Relaxed structures: TiHf2NbC4

In TiHf2NbC4, one C atom in 16 (next to 3 Hf, 1 Nb and 2 Ti) was replaced by B, N or Cl. All runs used one cell of 32 atoms, in which the atoms and the lattice relaxed.

TiHf2NbC4 (P-1), relaxed in r2SCAN:
{"group": "P-1", "cell": {"a": 3.2, "b": 5.54, "c": 5.543, "alpha": 80.38, "beta": 73.23, "gamma": 89.99}, "sites": [["C", "2i", 0.1196, 0.8747, 0.7608], ["C", "2i", 0.3793, 0.6285, 0.2414], ["Hf", "2i", 0.2489, 0.2482, 0.5022], ["Nb", "1c", 0, 0.5, 0], ["Ti", "1d", 0.5, 0, 0]]}

TiHf2NbC4 (P-1), relaxed in PBEsol:
{"group": "P-1", "cell": {"a": 3.177, "b": 5.499, "c": 5.503, "alpha": 80.41, "beta": 73.24, "gamma": 89.99}, "sites": [["C", "2i", 0.1192, 0.875, 0.7616], ["C", "2i", 0.3795, 0.6288, 0.2411], ["Hf", "2i", 0.2492, 0.2484, 0.5016], ["Nb", "1c", 0, 0.5, 0], ["Ti", "1d", 0.5, 0, 0]]}

B substituting for C (next to 3 Hf, 1 Nb and 2 Ti) in TiHf2NbC4 (P-1), 1 in 16, relaxed in r2SCAN:
32
Lattice="4.3445 -1.6033 5.4729 5.3187 4.8104 0.0079 -0.9738 6.4135 5.4648" pbc="T T T"
Hf 2.407 3.207 1.356
C 0.925 1.597 2.031
Nb 4.832 1.599 2.749
Nb 4.828 4.802 2.737
Nb 4.833 8.022 2.757
C 3.423 -0.002 3.433
C 3.422 3.21 3.431
C 3.421 6.409 3.448
Hf 1.92 1.603 4.081
Hf 7.261 3.208 4.126
Hf 1.938 4.808 4.117
C 5.749 1.602 4.783
C 5.734 4.81 4.786
C 0.426 6.411 4.78
C 5.735 8.022 4.797
Ti 4.364 -0.027 5.468
Ti 4.364 3.237 5.463
Ti 4.341 6.414 5.47
Ti 4.34 9.615 5.47
B 2.972 1.604 6.158
C 8.268 3.198 6.166
C 2.949 4.82 6.157
C 2.95 8.017 6.155
Hf 6.736 4.795 6.843
Hf 1.438 6.414 6.825
Hf 6.735 8.033 6.842
C 5.271 3.212 7.509
C 5.258 6.415 7.513
C 5.263 9.62 7.51
Nb 3.855 4.82 8.203
C 7.765 8.022 8.919
Hf 6.284 6.415 9.584

B substituting for C (next to 3 Hf, 1 Nb and 2 Ti) in TiHf2NbC4 (P-1), 1 in 16, relaxed in PBEsol:
32
Lattice="4.3145 -1.5908 5.4323 5.2813 4.7752 0.009 -0.9657 6.3666 5.4241" pbc="T T T"
Hf 2.392 3.183 1.348
C 0.917 1.586 2.015
Nb 4.797 1.588 2.73
Nb 4.793 4.769 2.715
Nb 4.802 7.963 2.748
C 3.4 -0.001 3.412
C 3.4 3.186 3.409
C 3.399 6.363 3.424
Hf 1.904 1.591 4.046
Hf 7.208 3.185 4.095
Hf 1.925 4.773 4.086
C 0.418 6.366 4.747
C 5.703 1.591 4.75
C 5.691 4.775 4.754
C 5.692 7.963 4.762
Ti 4.338 -0.032 5.423
Ti 4.337 3.218 5.418
Ti 4.312 6.368 5.433
Ti 4.309 9.547 5.432
B 2.956 1.593 6.11
C 8.216 3.176 6.119
C 2.934 4.783 6.11
C 2.935 7.958 6.109
Hf 6.689 4.759 6.795
Hf 1.432 6.367 6.776
Hf 6.688 7.977 6.794
C 5.232 3.189 7.452
C 5.223 6.369 7.454
C 5.227 9.549 7.452
Nb 3.829 4.782 8.141
C 7.713 7.963 8.854
Hf 6.239 6.369 9.511

N substituting for C (next to 3 Hf, 1 Nb and 2 Ti) in TiHf2NbC4 (P-1), 1 in 16, relaxed in r2SCAN:
32
Lattice="4.3293 -1.5974 5.4533 5.3021 4.7952 0.0071 -0.972 6.3938 5.4477" pbc="T T T"
Hf 2.387 3.197 1.36
C 0.919 1.602 2.032
Nb 4.812 1.602 2.735
Nb 4.818 4.804 2.718
Nb 4.826 7.994 2.777
C 3.408 0.004 3.435
C 3.413 3.196 3.439
C 3.409 6.4 3.423
Hf 1.94 1.593 4.104
Hf 7.237 3.195 4.1
Hf 1.938 4.802 4.097
C 5.707 1.599 4.779
C 5.719 4.791 4.783
C 0.409 6.404 4.773
C 5.721 7.987 4.761
Ti 4.346 -0.023 5.437
Ti 4.342 3.216 5.44
Ti 4.329 6.394 5.46
Ti 4.324 9.596 5.465
N 2.903 1.599 6.121
C 8.245 3.205 6.139
C 2.941 4.787 6.132
C 2.94 7.993 6.137
Hf 6.729 4.797 6.809
Hf 1.427 6.394 6.804
Hf 6.722 7.993 6.806
C 5.249 3.199 7.475
C 5.259 6.395 7.472
C 5.255 9.587 7.473
Nb 3.844 4.784 8.168
C 7.741 7.986 8.879
Hf 6.265 6.396 9.551

N substituting for C (next to 3 Hf, 1 Nb and 2 Ti) in TiHf2NbC4 (P-1), 1 in 16, relaxed in PBEsol:
32
Lattice="4.2994 -1.5862 5.4139 5.2643 4.7609 0.0077 -0.9647 6.3484 5.4077" pbc="T T T"
Hf 2.376 3.174 1.35
C 0.911 1.591 2.014
Nb 4.779 1.59 2.714
Nb 4.784 4.766 2.703
Nb 4.789 7.937 2.743
C 3.386 0.003 3.411
C 3.391 3.173 3.414
C 3.388 6.353 3.401
Hf 1.923 1.583 4.074
Hf 7.182 3.173 4.071
Hf 1.92 4.766 4.066
C 5.665 1.587 4.745
C 5.675 4.759 4.747
C 0.404 6.357 4.738
C 5.676 7.931 4.731
Ti 4.311 -0.016 5.404
Ti 4.307 3.187 5.406
Ti 4.299 6.349 5.417
Ti 4.296 9.525 5.422
N 2.897 1.588 6.079
C 8.191 3.181 6.094
C 2.925 4.754 6.086
C 2.924 7.936 6.09
Hf 6.685 4.763 6.76
Hf 1.419 6.348 6.755
Hf 6.68 7.935 6.758
C 5.21 3.175 7.419
C 5.218 6.349 7.418
C 5.216 9.519 7.418
Nb 3.817 4.754 8.112
C 7.689 7.93 8.817
Hf 6.218 6.35 9.481

Cl substituting for C (next to 3 Hf, 1 Nb and 2 Ti) in TiHf2NbC4 (P-1), 1 in 16, relaxed in r2SCAN:
32
Lattice="4.3864 -1.6161 5.5344 5.3581 4.8343 0.0133 -0.9775 6.4476 5.5168" pbc="T T T"
Hf 2.394 3.214 1.363
C 0.925 1.601 2.013
Nb 4.864 4.846 2.704
Nb 4.844 1.598 2.836
Nb 4.919 8.093 3.039
C 3.442 0.001 3.477
C 3.455 3.223 3.485
C 3.436 6.469 3.464
Hf 1.876 1.596 3.993
Hf 7.353 3.226 4.175
Hf 1.996 4.838 4.174
C 5.772 1.608 4.831
C 0.448 6.433 4.833
C 5.816 4.86 4.851
C 5.803 8.055 4.896
Ti 4.531 -0.22 5.449
Ti 4.505 3.422 5.395
Ti 4.371 6.468 5.57
Ti 4.354 9.651 5.569
Cl 3.048 1.611 6.203
C 8.332 3.23 6.224
C 2.979 4.819 6.219
C 2.966 8.057 6.224
Hf 1.473 6.447 6.884
Hf 6.693 4.733 6.965
Hf 6.662 8.159 6.955
C 5.296 3.199 7.599
C 5.328 6.444 7.592
C 5.297 9.689 7.593
Nb 3.877 4.803 8.244
C 7.83 8.037 9.018
Hf 6.361 6.446 9.676

Cl substituting for C (next to 3 Hf, 1 Nb and 2 Ti) in TiHf2NbC4 (P-1), 1 in 16, relaxed in PBEsol:
32
Lattice="4.3532 -1.6033 5.4877 5.3185 4.7983 0.0131 -0.9703 6.3995 5.4713" pbc="T T T"
Hf 2.381 3.192 1.353
C 0.91 1.595 1.993
Nb 4.826 4.812 2.693
Nb 4.81 1.592 2.798
Nb 4.88 8.021 3
C 3.42 -0.001 3.45
C 3.414 6.418 3.439
C 3.431 3.2 3.454
Hf 1.866 1.591 3.969
Hf 7.286 3.204 4.138
Hf 1.973 4.799 4.136
C 5.723 1.596 4.794
C 5.769 4.828 4.807
C 0.441 6.378 4.789
C 5.758 7.995 4.859
Ti 4.486 -0.209 5.403
Ti 4.465 3.391 5.363
Ti 4.341 6.416 5.52
Ti 4.326 9.582 5.518
Cl 3.04 1.598 6.149
C 8.273 3.206 6.17
C 2.959 4.783 6.167
C 2.948 7.997 6.174
Hf 1.459 6.399 6.83
Hf 6.653 4.705 6.901
Hf 6.63 8.092 6.899
C 5.251 3.174 7.53
C 5.284 6.397 7.528
C 5.255 9.616 7.529
Nb 3.849 4.77 8.185
C 7.774 7.98 8.946
Hf 6.307 6.397 9.597
